Relaxed structures: TiNbMo6

In TiNbMo6, a fraction x of the Nb atoms was replaced by Ta. Every composition used one cell of 16 atoms with 2 of these sites, and the atoms and the lattice relaxed.

Ti2TaNbMo12 (I4/mmm), relaxed in PBEsol (VASP):
{"group": "I4/mmm", "cell": {"a": 6.285, "c": 12.579}, "sites": [["Mo", "4c", 0, 0.5, 0], ["Mo", "4e", 0, 0, 0.2507], ["Mo", "16m", 0.2495, 0.2495, 0.1257], ["Nb", "2a", 0, 0, 0], ["Ta", "2b", 0, 0, 0.5], ["Ti", "4d", 0, 0.5, 0.25]]}

TiTaMo6 (P4/mmm), relaxed in r2SCAN (VASP):
{"group": "P4/mmm", "cell": {"a": 4.481, "c": 6.335}, "sites": [["Mo", "1b", 0, 0, 0.5], ["Mo", "1c", 0.5, 0.5, 0], ["Mo", "4i", 0, 0.5, 0.2487], ["Ta", "1d", 0.5, 0.5, 0.5], ["Ti", "1a", 0, 0, 0]]}

TiTaMo6 (P4/mmm), relaxed in PBEsol (VASP):
{"group": "P4/mmm", "cell": {"a": 4.445, "c": 6.29}, "sites": [["Mo", "1b", 0, 0, 0.5], ["Mo", "1c", 0.5, 0.5, 0], ["Mo", "4i", 0, 0.5, 0.2483], ["Ta", "1d", 0.5, 0.5, 0.5], ["Ti", "1a", 0, 0, 0]]}
